Relaxed structures: PtAu3

Films of PtAu3 with (100) faces were cut to different thicknesses. Each has the bulk's composition, and bare surfaces. The in-plane lattice was held at the bulk's, and all atoms relaxed.

PtAu3 (I4/mmm), relaxed in r2SCAN:
{"group": "I4/mmm", "cell": {"a": 4.17, "c": 15.556}, "sites": [["Au", "4c", 0, 0.5, 0], ["Au", "4d", 0, 0.5, 0.25], ["Au", "4e", 0, 0, 0.3743], ["Pt", "4e", 0, 0, 0.1244]]}

PtAu3 (I4/mmm), relaxed in PBEsol:
{"group": "I4/mmm", "cell": {"a": 4.12, "c": 15.521}, "sites": [["Au", "4c", 0, 0.5, 0], ["Au", "4d", 0, 0.5, 0.25], ["Au", "4e", 0, 0, 0.3745], ["Pt", "4e", 0, 0, 0.1246]]}

The (100) surface of PtAu3 (I4/mmm), 4.1 Å film, relaxed in r2SCAN:
16
Lattice="4.1668 0 0 0 15.5783 0 0 0 15.0609" pbc="T T F"
Au 0 0 6.176
Au 2.083 2.017 6.276
Au 2.083 13.561 6.276
Au 0 4.072 6.468
Au 0 11.506 6.468
Au 0 7.789 6.704
Pt 2.083 5.89 6.89
Pt 2.083 9.688 6.89
Pt 0 1.899 8.171
Pt 0 13.679 8.171
Au 2.083 0 8.357
Au 2.083 3.717 8.593
Au 2.083 11.861 8.593
Au 0 5.772 8.784
Au 0 9.806 8.784
Au 2.083 7.789 8.885

The (100) surface of PtAu3 (I4/mmm), 4.1 Å film, relaxed in PBEsol:
16
Lattice="4.1202 0 0 0 15.5205 0 0 0 15.0609" pbc="T T F"
Au 0 0 6.214
Au 2.06 2.003 6.307
Au 2.06 13.518 6.307
Au 0 4.042 6.487
Au 0 11.479 6.487
Au 0 7.76 6.707
Pt 2.06 5.87 6.864
Pt 2.06 9.651 6.864
Pt 0 1.891 8.197
Pt 0 13.63 8.197
Au 2.06 0 8.354
Au 2.06 3.719 8.573
Au 2.06 11.802 8.573
Au 0 5.758 8.754
Au 2.06 7.76 8.847
Au 0 9.763 8.754

The (100) surface of PtAu3 (I4/mmm), 6.2 Å film, relaxed in r2SCAN:
24
Lattice="4.1668 0 0 0 15.5783 0 0 0 17.1211" pbc="T T F"
Au 0 7.789 6.342
Au 0 3.987 6.446
Au 0 11.591 6.446
Au 2.083 2.008 6.545
Au 2.083 13.57 6.545
Au 0 0 6.604
Pt 2.083 5.904 6.566
Pt 2.083 9.674 6.566
Au 2.083 0 8.561
Pt 0 2.043 8.561
Au 2.083 3.96 8.561
Au 0 5.905 8.561
Au 2.083 7.789 8.561
Au 0 9.674 8.561
Au 2.083 11.619 8.561
Pt 0 13.535 8.561
Au 0 0 10.517
Au 2.083 2.008 10.576
Pt 2.083 5.904 10.555
Pt 2.083 9.674 10.555
Au 2.083 13.57 10.576
Au 0 3.987 10.675
Au 0 11.591 10.675
Au 0 7.789 10.779

The (100) surface of PtAu3 (I4/mmm), 6.2 Å film, relaxed in PBEsol:
24
Lattice="4.1202 0 0 0 15.5205 0 0 0 17.1211" pbc="T T F"
Au 0 7.76 6.382
Au 0 3.961 6.477
Au 0 11.56 6.477
Au 0 0 6.61
Au 2.06 1.988 6.56
Pt 2.06 5.876 6.589
Pt 2.06 9.644 6.589
Au 2.06 13.532 6.56
Au 2.06 0 8.561
Pt 0 2.024 8.56
Au 2.06 3.931 8.561
Au 0 5.876 8.561
Au 2.06 7.76 8.561
Au 0 9.644 8.561
Au 2.06 11.589 8.561
Pt 0 13.496 8.561
Au 0 0 10.511
Pt 2.06 5.876 10.532
Pt 2.06 9.644 10.532
Au 2.06 1.989 10.561
Au 0 3.961 10.644
Au 0 11.56 10.644
Au 2.06 13.532 10.561
Au 0 7.76 10.739

The (100) surface of PtAu3 (I4/mmm), 8.2 Å film, relaxed in r2SCAN:
32
Lattice="4.1668 0 0 0 15.5783 0 0 0 19.1812" pbc="T T F"
Au 0 0 6.398
Au 2.083 2.074 6.431
Au 0 4.079 6.447
Au 0 11.499 6.447
Au 2.083 13.504 6.431
Au 0 7.789 6.527
Pt 2.083 5.968 6.687
Pt 2.083 9.61 6.687
Au 2.083 0 8.358
Pt 0 2.004 8.393
Pt 0 13.575 8.393
Au 2.083 3.944 8.553
Au 2.083 11.634 8.553
Au 0 5.878 8.687
Au 0 9.7 8.687
Au 2.083 7.789 8.779
Au 0 0 10.402
Au 2.083 1.911 10.494
Au 2.083 13.667 10.494
Au 0 3.845 10.628
Au 0 11.733 10.628
Pt 2.083 5.785 10.788
Au 0 7.789 10.823
Pt 2.083 9.793 10.788
Pt 0 1.821 12.494
Pt 0 13.757 12.494
Au 2.083 0 12.654
Au 2.083 3.71 12.734
Au 0 5.715 12.75
Au 0 9.863 12.75
Au 2.083 11.868 12.734
Au 2.083 7.789 12.784

The (100) surface of PtAu3 (I4/mmm), 8.2 Å film, relaxed in PBEsol:
32
Lattice="4.1202 0 0 0 15.5205 0 0 0 19.1812" pbc="T T F"
Au 0 0 6.443
Au 2.06 2.049 6.471
Au 0 4.043 6.491
Au 0 11.478 6.491
Au 2.06 13.471 6.471
Au 0 7.76 6.558
Pt 2.06 5.935 6.7
Pt 2.06 9.586 6.7
Au 2.06 0 8.393
Pt 0 1.99 8.426
Pt 0 13.531 8.426
Au 2.06 3.923 8.563
Au 2.06 11.598 8.563
Au 0 5.853 8.682
Au 0 9.667 8.682
Au 2.06 7.76 8.76
Au 0 0 10.421
Au 2.06 1.907 10.499
Au 2.06 13.614 10.499
Au 0 3.837 10.619
Au 0 11.683 10.619
Pt 2.06 5.77 10.756
Au 0 7.76 10.788
Pt 2.06 9.75 10.756
Pt 0 1.826 12.482
Pt 0 13.695 12.482
Au 2.06 0 12.624
Au 2.06 3.718 12.69
Au 0 5.711 12.71
Au 2.06 7.76 12.738
Au 0 9.81 12.71
Au 2.06 11.803 12.69

The (100) surface of PtAu3 (I4/mmm), 10.3 Å film, relaxed in r2SCAN:
40
Lattice="4.1668 0 0 0 15.5783 0 0 0 21.2414" pbc="T T F"
Au 0 3.953 6.433
Au 0 7.789 6.413
Au 0 11.625 6.433
Au 0 0 6.489
Au 2.083 1.984 6.474
Au 2.083 13.595 6.474
Pt 2.083 5.878 6.602
Pt 2.083 9.701 6.602
Au 2.083 0 8.523
Pt 0 1.952 8.517
Au 2.083 3.881 8.54
Au 2.083 11.697 8.54
Pt 0 13.626 8.517
Au 0 5.837 8.562
Au 2.083 7.789 8.588
Au 0 9.741 8.562
Au 0 0 10.621
Au 2.083 1.941 10.621
Au 0 3.869 10.621
Pt 2.083 5.822 10.621
Au 0 7.789 10.621
Pt 2.083 9.757 10.621
Au 0 11.709 10.621
Au 2.083 13.638 10.621
Au 2.083 0 12.718
Pt 0 1.952 12.724
Au 2.083 3.881 12.701
Au 0 5.837 12.68
Au 2.083 7.789 12.653
Au 0 9.741 12.68
Au 2.083 11.697 12.701
Pt 0 13.626 12.724
Pt 2.083 5.878 14.64
Pt 2.083 9.701 14.64
Au 0 0 14.752
Au 2.083 1.984 14.767
Au 0 3.953 14.808
Au 0 7.789 14.828
Au 0 11.625 14.808
Au 2.083 13.595 14.767

The (100) surface of PtAu3 (I4/mmm), 10.3 Å film, relaxed in PBEsol:
40
Lattice="4.1202 0 0 0 15.5205 0 0 0 21.2414" pbc="T T F"
Au 0 0 6.534
Au 2.06 1.969 6.523
Au 0 3.933 6.489
Au 0 7.76 6.469
Au 0 11.587 6.489
Au 2.06 13.551 6.523
Pt 2.06 5.855 6.638
Pt 2.06 9.665 6.638
Au 2.06 0 8.548
Pt 0 1.947 8.541
Pt 0 13.574 8.541
Au 2.06 3.867 8.564
Au 0 5.817 8.584
Au 2.06 7.76 8.608
Au 0 9.703 8.584
Au 2.06 11.653 8.564
Au 0 0 10.621
Au 2.06 1.931 10.621
Au 0 3.855 10.621
Pt 2.06 5.799 10.621
Au 0 7.76 10.621
Pt 2.06 9.721 10.621
Au 0 11.665 10.621
Au 2.06 13.589 10.621
Au 2.06 7.76 12.633
Au 2.06 0 12.693
Pt 0 1.947 12.701
Au 2.06 3.868 12.678
Au 0 5.817 12.657
Au 0 9.703 12.657
Au 2.06 11.653 12.678
Pt 0 13.574 12.701
Pt 2.06 5.855 14.604
Pt 2.06 9.666 14.604
Au 0 0 14.707
Au 2.06 1.969 14.719
Au 2.06 13.551 14.719
Au 0 3.933 14.753
Au 0 7.76 14.772
Au 0 11.587 14.753
